Computed properties of Ba2SrRe2O8 (R-3m)

This crystal was built from Ba3Mn2O8 (R-3m) by replacing 33.3% of the Ba by Sr in an ordered pattern, then replacing Mn by Re.

The geometry is from r2SCAN (500 eV cutoff) under symmetry constraints. Values from the hybrid HSE06 and PBEsol follow a separate relaxation.

Computing times, on virtual CPUs of a shared Intel Xeon server
Method | k-points | One run
r2SCAN | 6×6×6 | 3 min on 2 CPUs
PBEsol | 6×6×6 | 3.1 min on 1 CPU
r2SCAN (second run) | 6×6×6 | 2.3 min on 4 CPUs
HSE06 | 6×6×6 | 88 s on 12 CPUs
One run is the wall time to compute the 13-atom cell from scratch, at fixed geometry with those k-points, plus any analysis of its bands, orbitals and charges, which differs between methods.

A machine-learned potential finds that this structure, once disturbed, distorts and gains at least 108 meV per atom. Spin-orbit coupling is left out of the properties listed below, though the crystal holds Re. Bulk Ba2SrRe2O8 was computed with parallel spins. At its relaxed geometry under PBEsol, the lower of two antiparallel starts ends about 20 meV per magnetic atom lower, so the moment, gap and stability given are not the ground state's.

The crystal is trigonal (R-3m). Its primitive cell in POSCAR format:
Ba2SrRe2O8
1.0
-5.9586 0 0
-2.9793 5.1603 0
0 -3.4402 -7.0439
O Re Sr Ba
8 2 1 2
Direct
0.3173 0.3655 0.0482
0.6827 0.6345 0.9518
0.2293 0.0324 0.2941
0.7707 0.9676 0.7059
0.7383 0.0324 0.2941
0.2617 0.9676 0.7059
0.7383 0.5233 0.2941
0.2617 0.4767 0.7059
0.4032 0.1935 0.7903
0.5968 0.8065 0.2097
0 0 0
0.1995 0.6009 0.4014
0.8005 0.3991 0.5986

Property | r2SCAN | HSE06 | PBEsol
Band gap (eV) | 1.10 | 2.06 | 0.27
Formation energy (eV/atom) | −2.300 | −2.122 | −2.085
Spin moment per atom (μB) | 0.31 | 0.31 | 0.31
Volume per atom (Å³) | 16.66 | 16.79 | 16.27
Harmonic-mean electron mass (m_e) | 1.387 | 0.446 | n/a

In r2SCAN the valence edge is mainly Re d and O p.

At 0 K, r2SCAN finds it unstable in this magnetic order.